Relaxed structures: Ti2Al5

In Ti2Al5, one Ti atom in 10 was replaced by V or Ta. All runs used one cell of 35 atoms, in which the atoms and the lattice relaxed.

V substituting for Ti in Ti2Al5 (I4/mmm), 1 in 10, relaxed in r2SCAN (VASP):
{"group": "I4", "cell": {"a": 6.307, "c": 28.262}, "sites": [["Al", "2a", 0, 0, 0.2291], ["Al", "2a", 0, 0, 0.3705], ["Al", "2a", 0, 0, 0.6588], ["Al", "2a", 0, 0, 0.8001], ["Al", "2a", 0, 0, 0.9424], ["Al", "8c", 0.0985, 0.2977, 0.4421], ["Al", "8c", 0.0999, 0.2997, 0.1582], ["Al", "8c", 0.1001, 0.3001, 0.3002], ["Al", "8c", 0.1004, 0.3001, 0.729], ["Al", "8c", 0.101, 0.2998, 0.8715], ["Ti", "2a", 0, 0, 0.0866], ["Ti", "8c", 0.0988, 0.2996, 0.5869], ["Ti", "8c", 0.1108, 0.3023, 0.0125], ["V", "2a", 0, 0, 0.5115]]}

V substituting for Ti in Ti2Al5 (I4/mmm), 1 in 10, relaxed in PBEsol (VASP):
{"group": "I4", "cell": {"a": 6.302, "c": 28.268}, "sites": [["Al", "2a", 0, 0, 0.2284], ["Al", "2a", 0, 0, 0.3711], ["Al", "2a", 0, 0, 0.6573], ["Al", "2a", 0, 0, 0.8001], ["Al", "2a", 0, 0, 0.944], ["Al", "8c", 0.0985, 0.2977, 0.4436], ["Al", "8c", 0.0999, 0.2996, 0.1567], ["Al", "8c", 0.1002, 0.3002, 0.3002], ["Al", "8c", 0.1005, 0.3002, 0.7282], ["Al", "8c", 0.1011, 0.2998, 0.8722], ["Ti", "2a", 0, 0, 0.0855], ["Ti", "8c", 0.0987, 0.2992, 0.5858], ["Ti", "8c", 0.1106, 0.3023, 0.0135], ["V", "2a", 0, 0, 0.5128]]}

Ta substituting for Ti in Ti2Al5 (I4/mmm), 1 in 10, relaxed in r2SCAN (VASP):
{"group": "I4", "cell": {"a": 6.332, "c": 28.288}, "sites": [["Al", "2a", 0, 0, 0.2292], ["Al", "2a", 0, 0, 0.3709], ["Al", "2a", 0, 0, 0.6593], ["Al", "2a", 0, 0, 0.7999], ["Al", "2a", 0, 0, 0.9414], ["Al", "8c", 0.0995, 0.2997, 0.1587], ["Al", "8c", 0.1, 0.2999, 0.3], ["Al", "8c", 0.1004, 0.3002, 0.7291], ["Al", "8c", 0.1005, 0.2998, 0.8708], ["Al", "8c", 0.1006, 0.3003, 0.4412], ["Ta", "2a", 0, 0, 0.5119], ["Ti", "2a", 0, 0, 0.0872], ["Ti", "8c", 0.0987, 0.2999, 0.0124], ["Ti", "8c", 0.0995, 0.3, 0.5879]]}

Ta substituting for Ti in Ti2Al5 (I4/mmm), 1 in 10, relaxed in PBEsol (VASP):
{"group": "I4", "cell": {"a": 6.325, "c": 28.314}, "sites": [["Al", "2a", 0, 0, 0.2285], ["Al", "2a", 0, 0, 0.3715], ["Al", "2a", 0, 0, 0.6577], ["Al", "2a", 0, 0, 0.7999], ["Al", "2a", 0, 0, 0.9429], ["Al", "8c", 0.0997, 0.2997, 0.1573], ["Al", "8c", 0.1, 0.3001, 0.2999], ["Al", "8c", 0.1004, 0.3001, 0.7283], ["Al", "8c", 0.1006, 0.2997, 0.8715], ["Al", "8c", 0.1007, 0.3005, 0.4426], ["Ta", "2a", 0, 0, 0.513], ["Ti", "2a", 0, 0, 0.0863], ["Ti", "8c", 0.0989, 0.3, 0.0134], ["Ti", "8c", 0.0998, 0.3004, 0.5869]]}
